Relaxed structures: MoSSe

In MoSSe, every Mo atom was replaced by Ti, W or Re. Each began in the structure of MoSSe, and the atoms and the lattice relaxed within its symmetry.

TiSSe (R3m), relaxed in PBE+D3(BJ):
{"group": "R3m", "cell": {"a": 3.375, "c": 18.045}, "sites": [["S", "3a", 0, 0, 0.417], ["Se", "3a", 0, 0, 0.2445], ["Ti", "3a", 0, 0, 0.0045]]}

TiSSe (R3m), held on the lattice of MoSSe, relaxed in PBE+D3(BJ):
{"group": "R3m", "cell": {"a": 3.217, "c": 18.475}, "sites": [["S", "3a", 0, 0, 0.4177], ["Se", "3a", 0, 0, 0.2438], ["Ti", "3a", 0, 0, 0.0045]]}
